Relaxed structures from a DFT study of interstitial Mo in Ga2O3 (R-3c)

They can include metastable forms and reference structures, such as a clean host or a free molecule. Learned potentials proposed many of the starting structures, and made any amorphous part.

A periodic cell (Ga32MoO48, charge +5, atomic moments summing to 0.9 μB), relaxed in r2SCAN:
81
Lattice="-4.9855 -8.6352 0 -9.971 0 0 -4.9855 -2.8784 -8.9624" pbc="T T T"
Ga -12.455 -10.021 -8.785
Ga -7.472 -4.256 -8.664
Ga -14.988 -8.573 -8.644
Ga -9.919 -8.609 -8.604
Ga -12.462 -4.199 -8.599
O -9.002 -10.069 -7.88
O -16.733 -8.719 -7.911
O -14.178 -7.017 -7.892
O -9.259 -6.966 -7.931
O -11.497 -5.68 -7.867
O -6.482 -5.689 -7.887
O -14.209 -4.4 -7.873
O -9.213 -4.332 -7.864
O -11.621 -8.679 -7.753
O -11.693 -2.649 -7.845
O -14.006 -9.945 -7.715
O -6.748 -2.748 -7.705
Ga -7.501 -7.128 -7.26
Ga -12.465 -7.111 -7.013
Ga -9.991 -2.804 -6.992
Ga -4.964 -2.846 -6.996
Ga -14.932 -5.707 -6.457
Ga -17.454 -10.032 -6.449
Ga -10.017 -5.676 -6.438
Ga -12.461 -10.009 -6.19
O -8.323 -8.451 -5.746
O -15.909 -7.185 -5.711
O -8.222 -5.787 -5.74
O -15.748 -10.124 -5.564
O -13.198 -8.416 -5.565
O -10.926 -7.111 -5.577
O -13.223 -5.829 -5.607
O -5.722 -4.168 -5.565
O -10.72 -4.116 -5.593
O -13.452 -2.817 -5.598
O -10.713 -10.175 -5.548
O -8.498 -2.808 -5.54
Ga -7.479 -4.252 -4.941
Ga -14.939 -8.576 -4.804
Ga -9.988 -8.584 -4.796
Ga -12.467 -4.253 -4.803
Ga -7.497 -7.16 -4.652
Ga -12.465 -7.12 -4.219
Ga -9.996 -2.81 -4.191
Ga -4.956 -2.797 -4.192
O -11.434 -8.515 -3.363
O -6.646 -8.504 -3.367
O -14.211 -7.336 -3.356
O -9.071 -7.155 -3.361
O -11.787 -5.557 -3.362
O -8.948 -4.317 -3.358
O -11.7 -2.986 -3.358
O -6.761 -2.897 -3.371
O -6.7 -5.699 -3.343
O -4.031 -4.221 -3.332
O -9.247 -1.243 -3.347
O -4.236 -1.2 -3.33
Ga -10.107 -5.696 -2.575
Ga -4.861 -5.741 -2.633
Ga -2.498 -1.465 -2.577
Ga -7.485 -1.258 -2.573
Ga -7.484 -7.172 -2.234
Mo -7.453 -4.173 -1.995
Ga -14.911 -8.632 -1.909
Ga -10.031 -8.62 -1.905
Ga -12.49 -4.243 -1.934
O -5.846 -4.359 -1.177
O -8.313 -2.711 -1.196
O -13.195 -8.719 -1.118
O -8.25 -8.54 -1.093
O -5.867 -7.071 -1.129
O -10.696 -6.99 -1.149
O -8.312 -5.752 -1.096
O -13.529 -5.702 -1.131
O -10.717 -4.414 -1.145
O -3.27 -2.649 -1.126
O -11.001 -1.366 -1.144
O -6.024 -1.402 -1.125
Ga -12.457 -7.131 -0.322
Ga -10.023 -2.819 -0.286
Ga -4.977 -2.73 -0.249

A periodic cell (Ga76MoO114, charge +4, atomic moments summing to 1.9 μB), relaxed in r2SCAN:
191
Lattice="7.4783 10.0743 4.4812 12.4638 -1.4392 -4.4812 -4.9855 11.5135 -4.4812" pbc="T T T"
O 8.242 8.485 -7.852
O 5.733 10.245 -7.825
O 8.304 11.574 -7.839
Ga 7.464 9.978 -7.037
Ga 7.473 12.901 -6.693
Ga 7.469 7.18 -6.419
Ga 10.036 11.446 -6.4
Ga 4.906 11.461 -6.391
O 9.216 4.457 -5.586
O 6.494 5.761 -5.591
O 11.451 5.808 -5.615
O 4.23 7.069 -5.59
O 9.203 7.078 -5.604
O 1.723 8.774 -5.602
O 6.718 8.795 -5.599
O 11.694 8.781 -5.613
O 3.988 10.046 -5.587
O 8.951 10.082 -5.611
O 1.749 11.386 -5.613
O 11.727 11.389 -5.593
O 6.696 11.511 -5.584
O 9.093 12.98 -5.603
O 4.249 13.09 -5.612
O 11.442 14.371 -5.596
O 9.221 15.668 -5.581
O 6.619 14.258 -5.532
Ga 12.448 4.4 -4.928
Ga 7.467 4.318 -4.78
Ga 4.979 8.624 -4.751
Ga 9.973 8.633 -4.773
Ga -0.01 8.652 -4.786
Ga 2.48 12.949 -4.771
Ga 12.477 12.951 -4.757
Ga 9.986 17.311 -4.743
Ga 12.447 1.439 -4.633
Ga 7.48 12.935 -4.285
Ga 4.991 5.764 -4.177
Ga 9.943 5.779 -4.218
Ga -2.496 10.07 -4.205
Ga 2.485 10.077 -4.176
Ga 12.461 10.088 -4.195
Ga 12.465 18.708 -4.179
Ga 7.492 10.014 -4.149
Ga 4.933 14.381 -4.137
Ga 10.016 14.424 -4.124
O 8.494 0.023 -3.355
O 8.197 3.003 -3.373
O 5.967 4.327 -3.358
O 10.979 4.27 -3.38
O 3.249 5.638 -3.355
O 13.208 5.674 -3.416
O 5.75 7.334 -3.356
O 10.731 7.307 -3.352
O -1.516 8.646 -3.374
O 3.479 8.646 -3.354
O 8.475 8.602 -3.356
O 13.455 8.667 -3.375
O 10.724 9.931 -3.37
O 0.746 9.953 -3.372
O 5.748 9.968 -3.37
O 3.248 11.649 -3.371
O 13.208 11.65 -3.356
O -1.773 11.659 -3.359
O 0.972 12.949 -3.362
O 10.922 12.936 -3.375
O -1.759 14.218 -3.356
O 3.216 14.262 -3.358
O 13.194 14.27 -3.363
O 5.756 15.935 -3.378
O 10.729 15.996 -3.355
O 15.695 15.963 -3.361
O 8.444 17.278 -3.389
O 10.724 18.596 -3.355
O 10.866 1.412 -3.344
O 13.237 2.861 -3.308
O 8.247 5.609 -3.343
O 0.75 7.336 -3.346
O 13.444 17.288 -3.341
O 8.218 11.561 -3.243
O 5.918 12.991 -3.224
O 8.306 14.28 -3.246
Ga 9.86 2.888 -2.551
Ga 15.075 2.865 -2.564
Ga -2.512 7.217 -2.564
Ga 12.468 7.289 -2.565
Ga 4.999 2.881 -2.544
Ga 2.495 7.216 -2.549
Ga 7.481 7.177 -2.521
Ga 0.01 11.511 -2.545
Ga 4.952 11.492 -2.493
Ga 9.998 11.487 -2.501
Ga 14.942 11.51 -2.54
Ga 2.466 15.828 -2.516
Ga 12.466 15.846 -2.519
Ga 7.477 15.863 -2.502
Ga 9.961 20.153 -2.528
Ga 4.995 0.004 -1.951
Ga 2.526 4.325 -1.979
Mo 12.466 4.392 -1.979
Ga 14.952 8.631 -1.953
Ga -0.001 8.668 -1.969
Ga 17.409 12.973 -1.976
Ga 7.458 4.324 -1.94
Ga 4.988 8.622 -1.937
Ga 9.963 8.619 -1.931
Ga 2.479 12.951 -1.938
Ga 12.47 12.961 -1.94
Ga 0.004 17.282 -1.93
Ga 4.971 17.272 -1.924
Ga 9.974 17.29 -1.92
Ga 7.471 12.95 -1.679
O 1.551 2.843 -1.202
O -0.742 4.26 -1.22
O 4.255 1.572 -1.123
O 6.505 2.88 -1.12
O 4.228 4.181 -1.101
O 9.25 4.155 -1.128
O 1.74 5.859 -1.102
O 6.725 5.879 -1.105
O 11.647 5.874 -1.136
O 16.684 5.881 -1.113
O 4 7.185 -1.119
O 8.985 7.184 -1.106
O 13.944 7.177 -1.139
O 1.731 8.504 -1.126
O 6.724 8.491 -1.121
O 11.713 8.497 -1.117
O 16.672 8.477 -1.112
O 4.227 10.192 -1.117
O 9.233 10.188 -1.105
O 14.212 10.201 -1.116
O 1.505 11.511 -1.126
O 6.483 11.489 -1.064
O 11.489 11.516 -1.124
O 16.497 11.525 -1.093
O 4.204 12.812 -1.103
O 9.237 12.822 -1.074
O 14.205 12.821 -1.127
O 1.731 14.524 -1.112
O 6.706 14.548 -1.074
O 11.709 14.53 -1.129
O 3.989 15.835 -1.123
O 8.987 15.858 -1.111
O 1.723 17.14 -1.108
O 6.713 17.151 -1.124
O 4.221 18.848 -1.126
O 6.486 20.165 -1.125
Ga 2.544 1.429 -0.332
Ga 4.989 5.751 -0.291
Ga 7.492 10.036 -0.296
Ga 17.406 10.031 -0.327
Ga 2.486 10.079 -0.306
Ga 12.47 10.084 -0.3
Ga 4.94 14.396 -0.302
Ga 9.991 14.425 -0.302
Ga 2.484 18.707 -0.296
Ga 9.915 5.752 -0.239
Ga 5 2.873 0.286
Ga 2.521 7.223 0.267
Ga 7.464 7.19 0.308
Ga 12.468 7.241 0.329
Ga 4.961 11.485 0.314
Ga 10.006 11.507 0.31
Ga 14.938 11.509 0.277
Ga 2.473 15.836 0.307
Ga 7.46 15.869 0.304
O 5.71 4.443 1.142
O 8.449 5.743 1.131
O 3.458 5.775 1.128
O 5.732 7.057 1.128
O 10.731 7.053 1.117
O 3.243 8.773 1.122
O 8.235 8.755 1.131
O 13.233 8.785 1.118
O 5.963 10.053 1.122
O 10.96 10.066 1.127
O 3.243 11.382 1.137
O 8.247 11.363 1.091
O 13.218 11.384 1.113
O 5.714 13.09 1.088
O 10.743 13.092 1.118
O 3.458 14.395 1.129
O 8.468 14.416 1.089
O 5.721 15.719 1.119
Ga 7.475 12.951 1.705
Ga 4.979 8.626 1.945
Ga 9.974 8.63 1.943
Ga 7.47 10.048 2.513
O 6.646 11.634 3.258
O 6.486 8.64 3.38
O 9.187 9.97 3.382

A periodic cell (Ga76MoO114, charge +2, atomic moments summing to 1.9 μB), relaxed in r2SCAN:
191
Lattice="7.4783 10.0743 4.4812 12.4638 -1.4392 -4.4812 -4.9855 11.5135 -4.4812" pbc="T T T"
O 8.239 8.498 -7.841
O 5.745 10.162 -7.838
O 8.491 11.48 -7.84
Ga 7.488 10.063 -7.007
Ga 7.469 7.205 -6.433
Ga 4.976 11.452 -6.424
Ga 9.981 11.519 -6.431
O 9.146 4.47 -5.554
O 6.469 5.782 -5.606
O 11.472 5.784 -5.639
O 4.221 7.065 -5.594
O 9.213 7.093 -5.606
O 1.736 8.761 -5.602
O 6.719 8.769 -5.599
O 11.707 8.776 -5.609
O 3.998 10.051 -5.59
O 8.983 10.09 -5.603
O 1.735 11.378 -5.604
O 6.714 11.395 -5.612
O 11.711 11.387 -5.613
O 9.218 13.081 -5.602
O 11.485 14.392 -5.6
O 9.235 15.705 -5.588
O 4.245 13.013 -5.517
O 6.546 14.434 -5.514
Ga 7.35 4.328 -4.786
Ga 12.539 4.422 -4.783
Ga 0 8.643 -4.786
Ga 4.984 8.626 -4.764
Ga 9.975 8.681 -4.783
Ga 2.466 12.936 -4.759
Ga 7.504 12.932 -4.755
Ga 12.46 12.953 -4.785
Ga 9.978 17.273 -4.767
Mo 9.971 2.876 -4.421
Ga 12.591 1.412 -4.186
Ga 4.945 5.78 -4.181
Ga 9.93 5.879 -4.186
Ga -2.493 10.086 -4.2
Ga 2.491 10.068 -4.182
Ga 7.473 10.063 -4.184
Ga 12.457 10.072 -4.199
Ga 9.975 14.393 -4.18
Ga 12.461 18.662 -4.18
Ga 4.986 14.391 -3.953
O 10.815 1.225 -3.423
O 8.118 2.969 -3.424
O 5.93 4.332 -3.358
O 10.98 4.433 -3.424
O 3.227 5.63 -3.359
O 13.253 5.649 -3.355
O 0.757 7.331 -3.362
O 5.733 7.327 -3.355
O 10.74 7.37 -3.359
O 3.473 8.637 -3.351
O 8.457 8.63 -3.366
O 13.451 8.644 -3.361
O -1.505 8.66 -3.38
O 0.757 9.949 -3.365
O 5.74 9.938 -3.362
O 10.724 9.954 -3.371
O -1.726 11.643 -3.37
O 3.236 11.639 -3.354
O 8.228 11.634 -3.361
O 13.197 11.639 -3.38
O 0.978 12.959 -3.363
O 10.948 12.951 -3.364
O 8.242 14.25 -3.353
O -1.74 14.266 -3.366
O 13.216 14.262 -3.363
O 10.725 15.958 -3.352
O 8.463 17.27 -3.363
O 13.454 17.251 -3.359
O 10.728 18.568 -3.356
O 8.47 -0.021 -3.339
O 13.227 3.024 -3.337
O 8.216 5.622 -3.338
O 5.973 12.931 -3.326
O 3.229 14.263 -3.327
O 15.724 15.944 -3.347
O 5.755 15.976 -3.326
Ga 14.899 11.5 -2.551
Ga 4.969 2.876 -2.528
Ga 14.973 2.882 -2.523
Ga 2.489 7.21 -2.532
Ga 7.467 7.206 -2.525
Ga 12.47 7.212 -2.527
Ga -2.474 7.254 -2.549
Ga -0.001 11.514 -2.54
Ga 4.97 11.48 -2.537
Ga 9.971 11.51 -2.543
Ga 7.513 15.831 -2.537
Ga 12.454 15.823 -2.534
Ga 2.473 15.857 -2.54
Ga 9.964 20.128 -2.525
Ga 9.973 2.873 -2.084
Ga 4.987 -0.011 -1.95
Ga 2.504 4.324 -1.952
Ga 14.955 8.624 -1.952
Ga 0.01 8.659 -1.964
Ga 12.44 12.951 -1.963
Ga 7.435 4.348 -1.943
Ga 12.515 4.336 -1.94
Ga 4.985 8.629 -1.939
Ga 9.961 8.64 -1.949
Ga 2.463 12.947 -1.939
Ga 7.494 12.925 -1.935
Ga -0.002 17.272 -1.938
Ga 5 17.3 -1.936
Ga 9.974 17.268 -1.942
O 14.183 12.798 -1.159
O 4.246 1.567 -1.123
O 1.536 2.867 -1.125
O 6.513 2.875 -1.13
O -0.701 4.236 -1.072
O 4.234 4.187 -1.118
O 1.773 5.898 -1.123
O 6.708 5.898 -1.109
O 11.698 5.872 -1.131
O 16.697 5.879 -1.113
O 4.009 7.201 -1.111
O 8.988 7.197 -1.122
O 13.973 7.191 -1.118
O 1.734 8.509 -1.117
O 6.721 8.504 -1.12
O 11.697 8.491 -1.123
O 16.685 8.466 -1.124
O 4.224 10.203 -1.116
O 9.211 10.204 -1.133
O 14.177 10.189 -1.126
O 16.482 11.439 -1.072
O 1.51 11.511 -1.117
O 6.493 11.502 -1.121
O 11.474 11.508 -1.129
O 4.219 12.809 -1.146
O 9.218 12.82 -1.118
O 1.733 14.53 -1.123
O 6.739 14.518 -1.146
O 11.705 14.518 -1.119
O 3.999 15.848 -1.147
O 8.992 15.825 -1.117
O 1.741 17.147 -1.116
O 6.733 17.142 -1.121
O 4.23 18.846 -1.118
O 6.498 20.147 -1.134
O 9.153 4.203 -1.034
Ga 4.985 14.393 -0.494
Ga 2.53 1.415 -0.302
Ga 4.979 5.759 -0.283
Ga 9.973 5.785 -0.276
Ga 17.502 9.953 -0.302
Ga 2.485 10.075 -0.294
Ga 7.483 10.068 -0.303
Ga 12.422 10.055 -0.303
Ga 9.973 14.385 -0.295
Ga 2.5 18.719 -0.294
Ga 4.979 2.886 0.297
Ga 2.536 7.218 0.304
Ga 7.474 7.196 0.3
Ga 12.473 7.194 0.297
Ga 14.871 11.41 0.295
Ga 4.985 11.487 0.28
Ga 9.977 11.511 0.28
Ga 2.471 15.848 0.279
Ga 7.502 15.845 0.281
O 5.737 4.449 1.12
O 3.481 5.761 1.127
O 8.463 5.767 1.128
O 5.745 7.063 1.131
O 10.734 7.065 1.119
O 3.263 8.783 1.123
O 8.236 8.761 1.116
O 13.224 8.764 1.114
O 5.97 10.071 1.12
O 10.945 10.067 1.109
O 3.26 11.401 1.135
O 8.25 11.367 1.101
O 13.175 11.372 1.121
O 5.793 13.072 1.051
O 10.716 13.084 1.12
O 3.437 14.354 1.051
O 8.438 14.394 1.135
O 5.727 15.753 1.052
Ga 5 8.631 1.948
Ga 9.971 8.639 1.938
Ga 7.519 12.913 1.931
Ga 4.985 14.394 2.139
Ga 7.492 10.058 2.517
O 6.75 11.641 3.323
O 6.502 8.637 3.364
O 9.223 9.942 3.353

A periodic cell (Ga76MoO114, charge +6), relaxed in r2SCAN:
191
Lattice="7.4783 10.0743 4.4812 12.4638 -1.4392 -4.4812 -4.9855 11.5135 -4.4812" pbc="T T T"
O 8.243 8.491 -7.812
O 5.748 10.223 -7.84
O 8.474 11.47 -7.831
Ga 7.482 10.052 -6.987
Ga 7.45 7.214 -6.418
Ga 4.978 11.466 -6.413
Ga 9.991 11.505 -6.414
O 9.246 4.509 -5.6
O 6.513 5.765 -5.589
O 4.239 7.055 -5.559
O 9.261 7.085 -5.629
O 1.704 8.699 -5.592
O 6.728 8.763 -5.58
O 11.709 8.774 -5.586
O 3.984 10.045 -5.608
O 8.989 10.092 -5.579
O 1.72 11.357 -5.59
O 6.713 11.356 -5.602
O 11.721 11.387 -5.592
O 4.225 13.041 -5.575
O 9.238 13.091 -5.601
O 6.495 14.328 -5.605
O 11.516 14.41 -5.575
O 9.263 15.732 -5.601
O 11.694 5.679 -5.457
Ga 7.473 15.827 -5.123
Ga 7.456 4.315 -4.765
Ga 4.997 8.635 -4.764
Ga -0.024 8.71 -4.801
Ga 9.981 8.689 -4.758
Ga 2.466 12.935 -4.769
Ga 7.498 12.871 -4.796
Ga 12.489 12.94 -4.767
Ga 10.029 17.328 -4.796
Ga 12.438 1.251 -4.21
Ga 4.997 5.758 -4.166
Ga 9.818 5.874 -4.21
Ga -2.502 10.087 -4.169
Ga 2.502 10.09 -4.201
Ga 7.48 10.058 -4.164
Ga 12.473 10.082 -4.176
Ga 12.474 18.721 -4.166
Ga 4.952 14.322 -4.144
Ga 10.044 14.4 -4.143
Mo 12.461 4.319 -4.028
O 8.211 14.372 -3.507
O 5.85 15.922 -3.511
O 8.374 17.198 -3.505
O 10.74 1.346 -3.37
O 8.242 3.015 -3.364
O 10.752 7.294 -3.369
O 8.47 8.619 -3.358
O 13.445 8.622 -3.364
O 3.49 8.67 -3.37
O 3.243 11.642 -3.359
O 13.227 11.647 -3.358
O 8.241 11.666 -3.354
O 0.979 12.943 -3.358
O -1.751 14.269 -3.363
O 13.221 14.26 -3.356
O 15.673 15.961 -3.371
O 10.702 18.575 -3.354
O 8.46 0.01 -3.344
O 13.218 2.883 -3.302
O 5.953 4.311 -3.347
O 10.841 4.381 -3.3
O 3.195 5.596 -3.321
O 8.187 5.634 -3.349
O 13.328 5.69 -3.302
O 0.771 7.149 -3.267
O 5.721 7.326 -3.33
O -1.46 8.608 -3.322
O 0.766 9.89 -3.349
O 5.752 9.941 -3.345
O 10.734 9.937 -3.344
O -1.726 11.637 -3.348
O 5.981 12.925 -3.337
O 10.959 12.956 -3.34
O 3.246 14.253 -3.34
O 10.74 15.989 -3.335
O 13.441 17.284 -3.346
Ga -2.594 7.259 -2.596
Ga 2.593 7.253 -2.598
Ga 4.988 2.87 -2.53
Ga 7.453 7.203 -2.505
Ga 0.005 11.52 -2.533
Ga 4.966 11.489 -2.526
Ga 9.986 11.518 -2.533
Ga 14.944 11.513 -2.531
Ga 2.488 15.816 -2.533
Ga 7.478 15.831 -2.51
Ga 12.491 15.831 -2.523
Ga 9.958 20.16 -2.535
Ga 9.9 2.796 -2.437
Ga 15.055 2.862 -2.436
Ga 12.428 7.295 -2.435
Ga -0.002 5.756 -2.132
Ga 4.943 17.326 -1.951
Ga 4.973 0.017 -1.944
Ga 2.543 4.251 -1.905
Ga 7.458 4.305 -1.932
Ga 0.031 8.715 -1.908
Ga 5.012 8.652 -1.933
Ga 9.935 8.663 -1.931
Ga 14.954 8.655 -1.934
Ga 2.482 12.935 -1.947
Ga 7.448 12.887 -1.949
Ga 17.36 12.94 -1.909
Ga 12.482 12.955 -1.944
Ga 0.042 17.288 -1.933
Ga 10.037 17.281 -1.949
O 6.682 14.51 -1.171
O 9.016 15.805 -1.169
O 6.73 17.18 -1.171
O 4.213 1.585 -1.123
O 1.441 2.875 -1.119
O 6.491 2.866 -1.11
O 4.235 4.183 -1.103
O 9.209 4.161 -1.12
O 6.735 5.879 -1.097
O 11.657 5.916 -1.121
O 16.72 5.893 -1.122
O 3.996 7.147 -1.149
O 8.97 7.216 -1.121
O 13.956 7.213 -1.119
O 1.773 8.447 -1.119
O 6.716 8.501 -1.099
O 11.675 8.527 -1.092
O 16.679 8.498 -1.098
O 4.225 10.187 -1.108
O 9.199 10.235 -1.127
O 14.19 10.213 -1.11
O 1.505 11.493 -1.125
O 6.479 11.509 -1.079
O 11.466 11.541 -1.108
O 16.458 11.51 -1.104
O 4.214 12.789 -1.105
O 14.219 12.827 -1.124
O 9.17 12.884 -1.111
O 1.766 14.523 -1.109
O 11.742 14.528 -1.102
O 4.077 15.84 -1.112
O 1.77 17.139 -1.127
O 4.233 18.856 -1.08
O 6.473 20.178 -1.105
O -0.797 4.41 -0.975
O 1.562 5.743 -0.976
Ga 2.503 1.422 -0.284
Ga 5.023 5.723 -0.277
Ga 9.893 5.779 -0.317
Ga 2.498 10.094 -0.284
Ga 7.471 10.064 -0.287
Ga 12.461 10.106 -0.284
Ga 17.398 10.059 -0.276
Ga 4.93 14.337 -0.322
Ga 10.042 14.376 -0.317
Ga 2.484 18.723 -0.285
Ga 7.473 15.831 -0.025
Ga 4.984 2.866 0.308
Ga 7.464 7.199 0.318
Ga 2.668 7.27 0.268
Ga 12.421 7.255 0.339
Ga 4.978 11.503 0.313
Ga 9.979 11.5 0.282
Ga 14.942 11.517 0.306
Ga 2.472 15.834 0.283
O 5.73 4.445 1.137
O 8.476 5.737 1.126
O 3.432 5.752 1.111
O 5.722 7.064 1.122
O 10.695 7.064 1.144
O 3.278 8.801 1.131
O 8.225 8.756 1.134
O 13.212 8.771 1.142
O 5.975 10.091 1.149
O 10.951 10.079 1.125
O 3.247 11.397 1.133
O 8.254 11.351 1.11
O 13.21 11.39 1.124
O 10.673 13.102 1.134
O 3.513 14.428 1.131
O 5.737 13.143 1.158
O 8.293 14.464 1.214
O 5.884 15.807 1.215
Ga 7.472 12.833 1.884
Ga 5.005 8.652 1.974
Ga 9.957 8.661 1.954
Ga 7.478 10.043 2.544
O 6.682 11.675 3.333
O 6.496 8.644 3.381
O 9.2 9.956 3.372

A periodic cell (Ga76MoO114, charge +3, atomic moments summing to 2.8 μB), relaxed in r2SCAN:
191
Lattice="7.4783 10.0743 4.4812 12.4638 -1.4392 -4.4812 -4.9855 11.5135 -4.4812" pbc="T T T"
O 8.238 8.503 -7.837
O 5.765 10.192 -7.848
O 8.45 11.519 -7.84
Ga 7.48 10.068 -7.015
Ga 7.477 7.21 -6.429
Ga 4.993 11.506 -6.422
Ga 9.938 11.506 -6.411
O 9.224 4.439 -5.599
O 6.452 5.76 -5.581
O 11.47 5.755 -5.597
O 4.223 7.032 -5.591
O 9.199 7.056 -5.587
O 1.729 8.775 -5.612
O 6.715 8.761 -5.596
O 11.7 8.753 -5.597
O 3.999 10.07 -5.588
O 8.983 10.068 -5.586
O 1.731 11.416 -5.627
O 6.723 11.381 -5.605
O 11.7 11.357 -5.632
O 4.233 13.09 -5.616
O 9.199 13.089 -5.599
O 6.502 14.395 -5.596
O 11.473 14.409 -5.63
O 9.214 15.706 -5.59
Ga 12.466 12.949 -5.01
Ga 12.448 4.323 -4.764
Ga 7.537 4.419 -4.765
Ga -0.004 8.629 -4.769
Ga 9.963 8.627 -4.778
Ga 4.983 8.651 -4.777
Ga 2.525 12.94 -4.753
Ga 7.469 12.953 -4.777
Ga 9.978 17.274 -4.774
Ga 12.451 1.447 -4.18
Ga 9.984 5.768 -4.174
Ga 12.469 10.031 -4.213
Ga -2.497 10.066 -4.181
Ga 2.493 10.062 -4.185
Ga 7.467 10.071 -4.193
Ga 4.998 14.4 -4.171
Ga 9.946 14.401 -4.206
Ga 12.469 18.715 -4.192
Ga 4.961 5.851 -4.149
Ga -0.002 14.384 -3.921
O 13.292 11.623 -3.462
O 10.912 12.897 -3.459
O 13.203 14.321 -3.451
O 10.71 1.319 -3.377
O 13.208 3.013 -3.365
O 10.948 4.328 -3.354
O 3.228 5.595 -3.369
O 13.217 5.622 -3.354
O 8.206 5.654 -3.355
O 0.752 7.317 -3.359
O 10.724 7.334 -3.362
O -1.511 8.633 -3.355
O 3.471 8.617 -3.371
O 13.449 8.614 -3.366
O 0.757 9.931 -3.372
O 5.741 9.938 -3.363
O 3.253 11.633 -3.368
O 8.211 11.641 -3.361
O 5.967 12.953 -3.359
O 8.47 17.265 -3.356
O 13.456 17.288 -3.358
O 10.735 18.559 -3.352
O 8.522 -0.079 -3.341
O 8.232 3.13 -3.307
O 5.8 4.272 -3.347
O 5.751 7.35 -3.345
O 8.467 8.652 -3.349
O 10.756 9.965 -3.333
O -1.757 11.629 -3.343
O 0.997 12.925 -3.313
O -1.764 14.262 -3.306
O 3.269 14.251 -3.344
O 8.238 14.256 -3.34
O 10.736 15.926 -3.334
O 5.747 15.966 -3.341
O 15.704 15.959 -3.34
Ga 15.015 11.434 -2.648
Ga 4.997 11.504 -2.551
Ga 9.919 11.502 -2.566
Ga 12.481 15.879 -2.56
Ga 9.992 2.887 -2.514
Ga 14.928 2.906 -2.536
Ga -2.496 7.205 -2.532
Ga 2.482 7.203 -2.529
Ga 7.48 7.223 -2.512
Ga 12.462 7.182 -2.539
Ga -0.014 11.471 -2.544
Ga 2.53 15.835 -2.537
Ga 7.474 15.83 -2.532
Ga 9.979 20.129 -2.52
Ga 12.469 12.946 -2.386
Ga 4.98 2.895 -2.041
Ga 9.962 8.621 -1.96
Ga 14.968 8.586 -1.974
Ga 17.469 12.963 -1.97
Ga 9.964 17.276 -1.955
Ga 4.965 -0.022 -1.917
Ga 7.548 4.343 -1.877
Ga 12.459 4.324 -1.936
Ga 2.446 4.357 -1.913
Ga -0.006 8.619 -1.942
Ga 4.979 8.634 -1.942
Ga 2.519 12.919 -1.94
Ga 7.471 12.949 -1.949
Ga 0.015 17.301 -1.927
Ga 4.995 17.271 -1.934
O 14.17 10.179 -1.187
O 16.504 11.482 -1.192
O 1.763 14.517 -1.152
O 1.532 2.872 -1.134
O -0.748 4.188 -1.128
O 9.255 4.205 -1.084
O 1.716 5.905 -1.115
O 6.699 5.871 -1.128
O 11.716 5.889 -1.112
O 16.698 5.892 -1.104
O 4 7.188 -1.131
O 8.985 7.193 -1.115
O 13.974 7.195 -1.107
O 1.733 8.497 -1.125
O 6.722 8.496 -1.116
O 11.688 8.472 -1.133
O 16.696 8.5 -1.128
O 4.237 10.2 -1.137
O 9.249 10.22 -1.117
O 1.516 11.488 -1.126
O 6.511 11.503 -1.127
O 11.637 11.582 -1.103
O 4.241 12.812 -1.112
O 9.241 12.795 -1.108
O 14.048 12.956 -1.077
O 11.671 14.368 -1.116
O 6.74 14.516 -1.107
O 4.014 15.826 -1.108
O 8.975 15.854 -1.125
O 1.755 17.148 -1.118
O 6.722 17.137 -1.109
O 4.234 18.837 -1.118
O 6.492 20.138 -1.122
O 4.236 1.513 -0.981
O 6.545 2.942 -0.987
O 4.146 4.214 -1
Ga 2.458 1.424 -0.258
Ga 4.98 5.786 -0.256
Ga 9.991 5.775 -0.272
Ga 12.447 9.974 -0.329
Ga 17.495 10.037 -0.295
Ga 2.504 10.052 -0.319
Ga 7.469 10.059 -0.301
Ga 5 14.381 -0.307
Ga 9.874 14.426 -0.311
Ga 2.503 18.719 -0.294
Ga 12.408 12.984 0.034
Mo 14.989 11.515 0.237
Ga 2.484 7.193 0.301
Ga 7.488 7.199 0.307
Ga 12.476 7.176 0.302
Ga 5.015 11.498 0.272
Ga 9.892 11.463 0.327
Ga 2.516 15.847 0.272
Ga 7.453 15.842 0.305
O 3.471 5.775 1.139
O 8.469 5.764 1.124
O 5.75 7.068 1.122
O 10.744 7.071 1.127
O 3.258 8.749 1.115
O 8.25 8.773 1.109
O 13.225 8.813 1.104
O 5.977 10.066 1.114
O 10.97 10.079 1.101
O 3.279 11.328 1.091
O 8.205 11.383 1.128
O 10.805 13.006 1.133
O 5.74 13.084 1.108
O 3.441 14.394 1.14
O 8.471 14.379 1.119
O 5.725 15.698 1.123
O 5.751 4.466 1.172
O 13.128 11.567 1.203
Ga 4.996 8.64 1.943
Ga 9.972 8.624 1.954
Ga 7.463 12.949 1.959
Ga 7.482 10.062 2.537
O 6.502 8.63 3.354
O 9.222 9.942 3.35
O 6.743 11.641 3.359
